Relaxed structures: AuSn4

Biaxial strain was applied to AuSn4 in the (010) plane. Positive strain is tensile. The atoms and the rest of the lattice relaxed, so that the only stress is the imposed one.

AuSn4 (Ccce), -0.75% biaxial strain in the (010) plane, relaxed in r2SCAN (VASP):
{"group": "Ccce", "origin": 2, "cell": {"a": 6.443, "b": 12.128, "c": 6.486}, "sites": [["Au", "4b", 0, 0.25, 0.75], ["Sn", "16i", 0.1679, 0.1179, 0.0829]]}

AuSn4 (Ccce), -0.75% biaxial strain in the (010) plane, relaxed in PBEsol (VASP):
{"group": "Ccce", "origin": 2, "cell": {"a": 6.439, "b": 11.889, "c": 6.472}, "sites": [["Au", "4b", 0, 0.25, 0.75], ["Sn", "16i", 0.1645, 0.1187, 0.0821]]}

AuSn4 (Ccce), -0.75% biaxial strain in the (010) plane, relaxed in SCAN (VASP):
{"group": "Ccce", "origin": 2, "cell": {"a": 6.43, "b": 12.034, "c": 6.477}, "sites": [["Au", "4b", 0, 0.25, 0.75], ["Sn", "16i", 0.1683, 0.1198, 0.083]]}

AuSn4 (Ccce), +0.75% biaxial strain in the (010) plane, relaxed in r2SCAN (VASP):
{"group": "Ccce", "origin": 2, "cell": {"a": 6.541, "b": 11.929, "c": 6.584}, "sites": [["Au", "4b", 0, 0.25, 0.75], ["Sn", "16i", 0.1653, 0.1193, 0.0842]]}

AuSn4 (Ccce), +0.75% biaxial strain in the (010) plane, relaxed in PBEsol (VASP):
{"group": "Ccce", "origin": 2, "cell": {"a": 6.536, "b": 11.654, "c": 6.569}, "sites": [["Au", "4b", 0, 0.25, 0.75], ["Sn", "16i", 0.1617, 0.1202, 0.0835]]}

AuSn4 (Ccce), +0.75% biaxial strain in the (010) plane, relaxed in SCAN (VASP):
{"group": "Ccce", "origin": 2, "cell": {"a": 6.527, "b": 11.839, "c": 6.575}, "sites": [["Au", "4b", 0, 0.25, 0.75], ["Sn", "16i", 0.1663, 0.1212, 0.0842]]}

AuSn4 (Ccce), +1.5% biaxial strain in the (010) plane, relaxed in r2SCAN (VASP):
{"group": "Ccce", "origin": 2, "cell": {"a": 6.589, "b": 11.802, "c": 6.633}, "sites": [["Au", "4b", 0, 0.25, 0.75], ["Sn", "16i", 0.1639, 0.1202, 0.0851]]}

AuSn4 (Ccce), +1.5% biaxial strain in the (010) plane, relaxed in PBEsol (VASP):
{"group": "Ccce", "origin": 2, "cell": {"a": 6.585, "b": 11.549, "c": 6.618}, "sites": [["Au", "4b", 0, 0.25, 0.75], ["Sn", "16i", 0.1605, 0.1208, 0.0842]]}

AuSn4 (Ccce), +1.5% biaxial strain in the (010) plane, relaxed in SCAN (VASP):
{"group": "Ccce", "origin": 2, "cell": {"a": 6.576, "b": 11.748, "c": 6.623}, "sites": [["Au", "4b", 0, 0.25, 0.75], ["Sn", "16i", 0.1653, 0.1218, 0.0844]]}

AuSn4 (Ccce), +1.5% biaxial strain in the (010) plane, other dimensions held, relaxed in r2SCAN (VASP):
{"group": "Ccce", "origin": 2, "cell": {"a": 6.589, "b": 12.038, "c": 6.633}, "sites": [["Au", "4b", 0, 0.25, 0.75], ["Sn", "16i", 0.1665, 0.1201, 0.0844]]}

AuSn4 (Ccce), +1.5% biaxial strain in the (010) plane, other dimensions held, relaxed in PBEsol (VASP):
{"group": "Ccce", "origin": 2, "cell": {"a": 6.585, "b": 11.772, "c": 6.618}, "sites": [["Au", "4b", 0, 0.25, 0.75], ["Sn", "16i", 0.1628, 0.121, 0.0834]]}

AuSn4 (Ccce), +1.5% biaxial strain in the (010) plane, other dimensions held, relaxed in SCAN (VASP):
{"group": "Ccce", "origin": 2, "cell": {"a": 6.576, "b": 11.93, "c": 6.623}, "sites": [["Au", "4b", 0, 0.25, 0.75], ["Sn", "16i", 0.1664, 0.1221, 0.0833]]}
